Relaxed structures: CoPd2IrGe8

Hydrostatic pressure was applied to CoPd2IrGe8. The atoms and the lattice relaxed at each pressure.

CoPd2IrGe8 (C2), relaxed in LDA (VASP):
{"group": "C2", "cell": {"a": 5.826, "b": 11.293, "c": 5.779, "beta": 90.08}, "sites": [["Co", "2a", 0, 0.612, 0], ["Ge", "4c", 0.1485, 0.5041, 0.3439], ["Ge", "4c", 0.1578, 0.0046, 0.148], ["Ge", "4c", 0.2352, 0.7457, 0.7587], ["Ge", "4c", 0.2358, 0.7454, 0.2419], ["Ir", "2b", 0, 0.8845, 0.5], ["Pd", "2a", 0, 0.3789, 0], ["Pd", "2b", 0, 0.1249, 0.5]]}

CoPd2IrGe8 (C2), at 3 GPa, relaxed in r2SCAN (VASP):
{"group": "C2", "cell": {"a": 5.842, "b": 11.304, "c": 5.779, "beta": 90.08}, "sites": [["Co", "2a", 0, 0.6119, 0], ["Ge", "4c", 0.1485, 0.5041, 0.3454], ["Ge", "4c", 0.1567, 0.0048, 0.1475], ["Ge", "4c", 0.2317, 0.7452, 0.242], ["Ge", "4c", 0.2356, 0.7456, 0.7601], ["Ir", "2b", 0, 0.8845, 0.5], ["Pd", "2a", 0, 0.3778, 0], ["Pd", "2b", 0, 0.1265, 0.5]]}

CoPd2IrGe8 (C2), at 3 GPa, relaxed in PBEsol (GPAW):
{"group": "C2", "cell": {"a": 5.819, "b": 11.255, "c": 5.765, "beta": 90.05}, "sites": [["Co", "2a", 0, 0.6122, 0], ["Ge", "4c", 0.1486, 0.504, 0.3446], ["Ge", "4c", 0.1572, 0.0045, 0.1478], ["Ge", "4c", 0.2348, 0.7458, 0.7583], ["Ge", "4c", 0.2357, 0.7455, 0.242], ["Ir", "2b", 0, 0.8844, 0.5], ["Pd", "2a", 0, 0.3784, 0], ["Pd", "2b", 0, 0.1253, 0.5]]}

CoPd2IrGe8 (C2), at 3 GPa, relaxed in LDA (VASP):
{"group": "C2", "cell": {"a": 5.792, "b": 11.212, "c": 5.741, "beta": 90.07}, "sites": [["Co", "2a", 0, 0.6121, 0], ["Ge", "4c", 0.1481, 0.5042, 0.3441], ["Ge", "4c", 0.1577, 0.0049, 0.1475], ["Ge", "4c", 0.2351, 0.7455, 0.7589], ["Ge", "4c", 0.236, 0.7453, 0.2415], ["Ir", "2b", 0, 0.8844, 0.5], ["Pd", "2a", 0, 0.3787, 0], ["Pd", "2b", 0, 0.1252, 0.5]]}

CoPd2IrGe8 (C2), at 6 GPa, relaxed in r2SCAN (VASP):
{"group": "C2", "cell": {"a": 5.807, "b": 11.222, "c": 5.745, "beta": 90.06}, "sites": [["Co", "2a", 0, 0.612, 0], ["Ge", "4c", 0.1481, 0.5041, 0.3454], ["Ge", "4c", 0.1568, 0.005, 0.1471], ["Ge", "4c", 0.2322, 0.745, 0.2416], ["Ge", "4c", 0.2354, 0.7455, 0.7602], ["Ir", "2b", 0, 0.8842, 0.5], ["Pd", "2a", 0, 0.3776, 0], ["Pd", "2b", 0, 0.1268, 0.5]]}

CoPd2IrGe8 (C2), at 6 GPa, relaxed in PBEsol (GPAW):
{"group": "C2", "cell": {"a": 5.785, "b": 11.175, "c": 5.73, "beta": 90.05}, "sites": [["Co", "2a", 0, 0.6123, 0], ["Ge", "4c", 0.1483, 0.504, 0.3447], ["Ge", "4c", 0.1571, 0.0046, 0.1474], ["Ge", "4c", 0.2348, 0.7457, 0.7585], ["Ge", "4c", 0.2359, 0.7454, 0.2417], ["Ir", "2b", 0, 0.8842, 0.5], ["Pd", "2a", 0, 0.3782, 0], ["Pd", "2b", 0, 0.1256, 0.5]]}

CoPd2IrGe8 (C2), at 6 GPa, relaxed in LDA (VASP):
{"group": "C2", "cell": {"a": 5.76, "b": 11.134, "c": 5.71, "beta": 90.05}, "sites": [["Co", "2a", 0, 0.6124, 0], ["Ge", "4c", 0.1478, 0.5043, 0.3441], ["Ge", "4c", 0.1575, 0.005, 0.1471], ["Ge", "4c", 0.235, 0.7455, 0.759], ["Ge", "4c", 0.2364, 0.7451, 0.2411], ["Ir", "2b", 0, 0.884, 0.5], ["Pd", "2a", 0, 0.3786, 0], ["Pd", "2b", 0, 0.1253, 0.5]]}

CoPd2IrGe8 (C2), at 9 GPa, relaxed in r2SCAN (VASP):
{"group": "C2", "cell": {"a": 5.776, "b": 11.148, "c": 5.713, "beta": 90.05}, "sites": [["Co", "2a", 0, 0.6121, 0], ["Ge", "4c", 0.1479, 0.5042, 0.3454], ["Ge", "4c", 0.1568, 0.0052, 0.1466], ["Ge", "4c", 0.2326, 0.745, 0.2413], ["Ge", "4c", 0.2352, 0.7454, 0.7604], ["Ir", "2b", 0, 0.884, 0.5], ["Pd", "2a", 0, 0.3774, 0], ["Pd", "2b", 0, 0.127, 0.5]]}

CoPd2IrGe8 (C2), at 9 GPa, relaxed in PBEsol (GPAW):
{"group": "C2", "cell": {"a": 5.755, "b": 11.103, "c": 5.699, "beta": 90.04}, "sites": [["Co", "2a", 0, 0.6125, 0], ["Ge", "4c", 0.148, 0.5041, 0.3448], ["Ge", "4c", 0.157, 0.0048, 0.147], ["Ge", "4c", 0.2348, 0.7456, 0.7587], ["Ge", "4c", 0.2361, 0.7453, 0.2414], ["Ir", "2b", 0, 0.884, 0.5], ["Pd", "2a", 0, 0.378, 0], ["Pd", "2b", 0, 0.1258, 0.5]]}

CoPd2IrGe8 (C2), at 9 GPa, relaxed in LDA (VASP):
{"group": "C2", "cell": {"a": 5.731, "b": 11.064, "c": 5.681, "beta": 90.03}, "sites": [["Co", "2a", 0, 0.6125, 0], ["Ge", "4c", 0.1475, 0.5043, 0.3443], ["Ge", "4c", 0.1574, 0.0051, 0.1468], ["Ge", "4c", 0.235, 0.7454, 0.7593], ["Ge", "4c", 0.2365, 0.745, 0.2408], ["Ir", "2b", 0, 0.8838, 0.5], ["Pd", "2a", 0, 0.3784, 0], ["Pd", "2b", 0, 0.1256, 0.5]]}
